Relaxed structures: FeTi2S4

Films of FeTi2S4 with (001) faces were cut to different thicknesses. Each has the bulk's composition, and bare surfaces. The in-plane lattice was held at the bulk's, and all atoms relaxed.

FeTi2S4 (C2/m), relaxed in PBEsol (GPAW):
{"group": "C2/m", "cell": {"a": 12.247, "b": 3.325, "c": 5.678, "beta": 116.96}, "sites": [["Fe", "2a", 0, 0, 0], ["S", "4i", 0.1101, 0, 0.4438], ["S", "4i", 0.1152, 0.5, 0.9556], ["Ti", "4i", 0.2439, 0.5, 0.735]]}

The (001) surface of FeTi2S4 (C2/m), 5.1 Å film, relaxed in PBEsol (GPAW):
7
Lattice="3.3239 0 0 -1.6619 6.1236 0 0 0 17.4851" pbc="T T F"
S 0 3.107 6.52
Ti 0 4.89 7.817
S 1.662 1.106 8.15
Fe 0 2.576 8.743
S 1.662 4.047 9.335
Ti 0 0.262 9.668
S 0 2.046 10.966

The (001) surface of FeTi2S4 (C2/m), 10.1 Å film, relaxed in PBEsol (GPAW):
14
Lattice="3.3239 0 0 -1.6619 6.1236 0 0 0 22.5451" pbc="T T F"
S 0 3.077 6.496
Ti 0 4.902 7.751
S 1.662 1.057 8.364
Fe 0 2.564 8.724
S 1.662 4.049 9.126
Ti 0 0.144 10.074
S 0 2.336 10.988
S 0 5.392 11.558
Ti 1.662 1.461 12.471
S 1.662 3.68 13.419
Fe 0 5.164 13.821
S 0 0.548 14.181
Ti 0 2.827 14.794
S 0 4.651 16.049

The (001) surface of FeTi2S4 (C2/m), 15.2 Å film, relaxed in PBEsol (GPAW):
21
Lattice="3.3239 0 0 -1.6619 6.1236 0 0 0 27.605" pbc="T T F"
S 0 3.078 6.494
Ti 0 4.907 7.744
S 1.662 1.059 8.36
Fe 0 2.57 8.726
S 1.662 4.052 9.119
Ti 0 0.14 10.082
S 0 2.347 10.984
S 0 5.373 11.552
Ti 1.662 1.475 12.474
S 1.662 3.63 13.57
Fe 0 5.152 13.802
S 0 0.551 14.035
Ti 0 2.706 15.131
S 0 4.932 16.053
S 1.662 1.834 16.621
Ti 1.662 4.041 17.523
S 0 0.129 18.486
Fe 1.662 1.611 18.879
S 0 3.122 19.245
Ti 0 5.398 19.861
S 1.662 1.103 21.111
